Relaxed structures: InB3N4

Biaxial strain was applied to InB3N4 in the (001) plane. Positive strain is tensile. Indices refer to the conventional cell of the ordered crystal (Cm). The atoms and the rest of the lattice relaxed, so that the only stress is the imposed one.

InB3N4 (Cm), -1% biaxial strain in the (001) plane, relaxed in r2SCAN (VASP):
{"group": "Cm", "cell": {"a": 9.382, "b": 2.627, "c": 5.733, "beta": 103.72}, "sites": [["B", "2a", 0.039, 0, 0.9796], ["B", "2a", 0.2418, 0.5, 0.2648], ["B", "2a", 0.4877, 0, 0.4056], ["In", "2a", 0.2524, 0, 0.7455], ["N", "2a", 0.1511, 0.5, 0.4677], ["N", "2a", 0.1934, 0, 0.1113], ["N", "2a", 0.4097, 0.5, 0.3711], ["N", "2a", 0.4749, 0, 0.9043]]}

InB3N4 (Cm), -1% biaxial strain in the (001) plane, relaxed in PBEsol (Quantum ESPRESSO):
{"group": "Cm", "cell": {"a": 9.359, "b": 2.624, "c": 5.685, "beta": 103.45}, "sites": [["B", "2a", 0.0385, 0, 0.9793], ["B", "2a", 0.2418, 0.5, 0.2648], ["B", "2a", 0.4877, 0, 0.4061], ["In", "2a", 0.2527, 0, 0.746], ["N", "2a", 0.1515, 0.5, 0.4686], ["N", "2a", 0.1934, 0, 0.1114], ["N", "2a", 0.4097, 0.5, 0.3704], ["N", "2a", 0.4745, 0, 0.9033]]}

InB3N4 (Cm), -0.5% biaxial strain in the (001) plane, relaxed in r2SCAN (VASP):
{"group": "Cm", "cell": {"a": 9.429, "b": 2.641, "c": 5.721, "beta": 104.15}, "sites": [["B", "2a", 0.039, 0, 0.9792], ["B", "2a", 0.242, 0.5, 0.2649], ["B", "2a", 0.4877, 0, 0.4052], ["In", "2a", 0.2524, 0, 0.7459], ["N", "2a", 0.151, 0.5, 0.4673], ["N", "2a", 0.1934, 0, 0.1108], ["N", "2a", 0.4098, 0.5, 0.3717], ["N", "2a", 0.4747, 0, 0.9051]]}

InB3N4 (Cm), -0.5% biaxial strain in the (001) plane, relaxed in PBEsol (Quantum ESPRESSO):
{"group": "Cm", "cell": {"a": 9.407, "b": 2.638, "c": 5.672, "beta": 103.9}, "sites": [["B", "2a", 0.0385, 0, 0.9789], ["B", "2a", 0.242, 0.5, 0.2649], ["B", "2a", 0.4877, 0, 0.4056], ["In", "2a", 0.2527, 0, 0.7464], ["N", "2a", 0.1514, 0.5, 0.468], ["N", "2a", 0.1935, 0, 0.1109], ["N", "2a", 0.4099, 0.5, 0.371], ["N", "2a", 0.4744, 0, 0.9043]]}

InB3N4 (Cm), +0.5% biaxial strain in the (001) plane, relaxed in r2SCAN (VASP):
{"group": "Cm", "cell": {"a": 9.524, "b": 2.667, "c": 5.699, "beta": 105.01}, "sites": [["B", "2a", 0.0388, 0, 0.9784], ["B", "2a", 0.2423, 0.5, 0.2651], ["B", "2a", 0.4877, 0, 0.4042], ["In", "2a", 0.2524, 0, 0.7468], ["N", "2a", 0.1508, 0.5, 0.4664], ["N", "2a", 0.1933, 0, 0.1099], ["N", "2a", 0.4101, 0.5, 0.3725], ["N", "2a", 0.4745, 0, 0.9068]]}

InB3N4 (Cm), +0.5% biaxial strain in the (001) plane, relaxed in PBEsol (Quantum ESPRESSO):
{"group": "Cm", "cell": {"a": 9.501, "b": 2.664, "c": 5.649, "beta": 104.78}, "sites": [["B", "2a", 0.0383, 0, 0.978], ["B", "2a", 0.2423, 0.5, 0.2652], ["B", "2a", 0.4877, 0, 0.4045], ["In", "2a", 0.2526, 0, 0.7472], ["N", "2a", 0.1512, 0.5, 0.467], ["N", "2a", 0.1934, 0, 0.1101], ["N", "2a", 0.4102, 0.5, 0.372], ["N", "2a", 0.4742, 0, 0.9061]]}

InB3N4 (Cm), +1% biaxial strain in the (001) plane, relaxed in r2SCAN (VASP):
{"group": "Cm", "cell": {"a": 9.572, "b": 2.68, "c": 5.689, "beta": 105.44}, "sites": [["B", "2a", 0.0387, 0, 0.978], ["B", "2a", 0.2425, 0.5, 0.2651], ["B", "2a", 0.4878, 0, 0.4036], ["In", "2a", 0.2523, 0, 0.7473], ["N", "2a", 0.1508, 0.5, 0.466], ["N", "2a", 0.1932, 0, 0.1095], ["N", "2a", 0.4103, 0.5, 0.3727], ["N", "2a", 0.4744, 0, 0.9076]]}

InB3N4 (Cm), +1% biaxial strain in the (001) plane, relaxed in PBEsol (Quantum ESPRESSO):
{"group": "Cm", "cell": {"a": 9.549, "b": 2.677, "c": 5.638, "beta": 105.22}, "sites": [["B", "2a", 0.0382, 0, 0.9777], ["B", "2a", 0.2425, 0.5, 0.2653], ["B", "2a", 0.4877, 0, 0.4038], ["In", "2a", 0.2526, 0, 0.7477], ["N", "2a", 0.1512, 0.5, 0.4665], ["N", "2a", 0.1934, 0, 0.1097], ["N", "2a", 0.4104, 0.5, 0.3723], ["N", "2a", 0.4741, 0, 0.9071]]}

InB3N4 (Cm), +1% biaxial strain in the (001) plane, other dimensions held, relaxed in r2SCAN (VASP):
{"group": "Cm", "cell": {"a": 9.571, "b": 2.68, "c": 5.713, "beta": 104.71}, "sites": [["B", "2a", 0.0392, 0, 0.9786], ["B", "2a", 0.242, 0.5, 0.2647], ["B", "2a", 0.4874, 0, 0.4045], ["In", "2a", 0.2534, 0, 0.7456], ["N", "2a", 0.1504, 0.5, 0.4668], ["N", "2a", 0.193, 0, 0.1098], ["N", "2a", 0.4097, 0.5, 0.3723], ["N", "2a", 0.475, 0, 0.9076]]}

InB3N4 (Cm), +1% biaxial strain in the (001) plane, other dimensions held, relaxed in PBEsol (Quantum ESPRESSO):
{"group": "Cm", "cell": {"a": 9.548, "b": 2.677, "c": 5.663, "beta": 104.47}, "sites": [["B", "2a", 0.0387, 0, 0.9783], ["B", "2a", 0.242, 0.5, 0.2648], ["B", "2a", 0.4873, 0, 0.4047], ["In", "2a", 0.2536, 0, 0.746], ["N", "2a", 0.1507, 0.5, 0.4674], ["N", "2a", 0.1931, 0, 0.11], ["N", "2a", 0.4098, 0.5, 0.3718], ["N", "2a", 0.4747, 0, 0.907]]}
